Crystal record: BiSb3S6 (R3m)

BiSb3S6 was built from BiSb3Te6 (R3m) by replacing Te by S.

VASP relaxed the cell in PBE+D3(BJ), with PBE PAW potentials (S, Sb, Bi_d), a 450 eV cutoff, Gaussian smearing of 0.02 eV. That geometry also served for r2SCAN+rVV10 (VASP).

Computing times, on virtual CPUs of a shared server
Method | k-points | One run
PBE+D3(BJ) (VASP) | 7×7×7 | 3 min on 4 CPUs
r2SCAN+rVV10 (VASP) | 7×7×7 | 23 min on 6 CPUs
One run is the wall time to compute the 10-atom cell from scratch, at fixed geometry with those k-points, plus any analysis of its bands, orbitals and charges, which differs between methods.

Spin-orbit coupling is left out of the properties listed below, though the crystal holds Bi. The formation energy's elemental references include the S8 molecule.

The crystal is trigonal, R3m (No. 160, hexagonal axes), with a = 3.912 Å, c = 54.456 Å. Its sites are Sb 3a (0, 0, 0.3003), 3a (0, 0, 0.6990), 3a (0, 0, 0.2008); S 3a (0, 0, 0.3918), 3a (0, 0, 0.8935), 3a (0, 0, 0.1056), 3a (0, 0, 0.6074), 3a (0, 0, 0.9996), 3a (0, 0, 0.5015); Bi 3a (0, 0, 0.8000). Bi has 6 S at 2.72 to 2.95 Å; Sb has 6 S at 2.67 to 2.88 Å.

At 0 K, local-orbital LDA in the program CP2K finds no imaginary vibration at the zone centre.

Property | Method and value
Band gap (eV) | PBE+D3(BJ) gives 0.28, r2SCAN+rVV10 gives 0.42
Formation energy (eV/atom) | PBE+D3(BJ) gives −0.367
Volume per atom (Å³) | PBE+D3(BJ) gives 24.05
Harmonic-mean electron mass (m_e) | r2SCAN+rVV10 gives 0.214
Harmonic-mean hole mass (m_e) | r2SCAN+rVV10 gives 0.30

The PBE+D3(BJ) gap is so narrow that the bands may be crossed or inverted.

A sample of this composition has been made, with a cell that fits Pnma (Kun et al., 2019).